Crystal record: Ga6AlP2As5 (R3m)

The starting structure is that of GaAs (F-43m), with 2/7 of the As replaced by P and 1/7 of the Ga replaced by Al in one ordered arrangement.

The geometry is from r2SCAN (VASP, 450 eV cutoff) under symmetry constraints. Values from PBEsol (VASP) and the machine-learned potential PET-OMAD-S follow a separate relaxation.

Computing times, on virtual CPUs of a shared Intel Xeon server
Method | k-points | One run
r2SCAN (VASP) | 7×7×7 | 4.4 min on 6 CPUs
PBEsol (VASP) | 7×7×7 | 2.4 min on 4 CPUs
PET-OMAD-S | n/a | under 1 s on 1 CPU
One run is the wall time to compute the 14-atom cell from scratch, at fixed geometry with those k-points, plus any analysis of its bands, orbitals and charges, which differs between methods.

The formation energy's elemental references include orthorhombic P.

data_Ga6AlP2As5
_symmetry_space_group_name_H-M 'R3m'
_symmetry_Int_Tables_number 160
_cell_length_a 3.965
_cell_length_b 3.965
_cell_length_c 67.958
_cell_angle_alpha 90
_cell_angle_beta 90
_cell_angle_gamma 120
loop_
_atom_site_label
_atom_site_fract_x
_atom_site_fract_y
_atom_site_fract_z
Al1 0 0 0.5707
P1 0 0 0.5359
P2 0 0 0.6784
Ga1 0 0 0.0008
Ga2 0 0 0.2857
Ga3 0 0 0.8582
Ga4 0 0 0.1432
Ga5 0 0 0.4282
Ga6 0 0 0.7131
As1 0 0 0.9647
As2 0 0 0.2496
As3 0 0 0.8221
As4 0 0 0.1071
As5 0 0 0.3921

Al has 3 As at 2.44 and 1 P at 2.37 Å.

At 0 K, PBEsol finds no imaginary vibration at the zone centre.

Property | r2SCAN | PBEsol | PET-OMAD-S
Formation energy (eV/atom) | −0.493 | −0.349 | −0.348
Bulk modulus (GPa) | n/a | n/a | 68